GaBSi4As2 (I-4)

GaBSi4As2 was modelled from BSi2P (I-42d) by replacing 50% of the B by Ga in an ordered pattern, then replacing P by As.

Method
Structure relaxed by r2SCAN in the program VASP. Also run on that structure: the hybrid HSE06 (VASP). Relaxed separately: PBEsol (VASP) and the machine-learned potential PET-MAD-S 1.6.

Computing times, on virtual CPUs of a shared Intel Xeon server
Method | k-points | One run
r2SCAN (VASP) | 10×10×10 | 3.5 min on 6 CPUs
PBEsol (VASP) | 10×10×10 | 3.3 min on 2 CPUs
LAK (VASP) | 10×10×10 | 13 min on 2 CPUs
TASK (VASP) | 10×10×10 | 5.7 min on 2 CPUs
HSE06 (VASP) | 10×10×10 | 2.1 h on 16 CPUs
PET-MAD-S 1.6 | n/a | under 1 s on 1 CPU
One run is the wall time to compute the 8-atom cell from scratch, at fixed geometry with those k-points, plus any analysis of its bands, orbitals and charges, which differs between methods. HSE06 (VASP) takes its exact exchange from every second k-point along each axis.

The density of states is a broadened average over interpolated bands, and can be 20% or more from the value at the Fermi level itself.

Structure
The crystal is tetragonal (I-4). Its primitive cell in extended XYZ format, in Å:
8
Lattice="-2.6544 2.6544 5.3168 2.6544 -2.6544 5.3168 2.6544 2.6544 -5.3168" pbc="T T T"
Ga 0 2.654 2.658
B 0 0 0
Si 1.48 1.517 4.09
Si 1.517 -1.48 6.544
Si 1.175 1.137 -1.227
Si 1.137 4.134 1.227
As 2.654 0 2.658
As 0 0 5.317

Properties
Band gap (eV): r2SCAN gives 0.24, HSE06 gives 0.60, PBEsol gives 0.00
Formation energy (eV/atom): r2SCAN gives −0.003, PBEsol gives 0.029, PET-MAD-S 1.6 gives −0.002
Volume per atom (Å³): r2SCAN gives 18.73, PBEsol gives 18.65, PET-MAD-S 1.6 gives 18.75
Bulk modulus (GPa): PET-MAD-S 1.6 gives 88
Density of states at E_F (states/eV per atom): PBEsol gives 0.04

The r2SCAN gap is so narrow that the bands may be crossed or inverted.

Stability
At 0 K, PET-MAD-S 1.6 finds no imaginary vibration in a supercell of 64 atoms.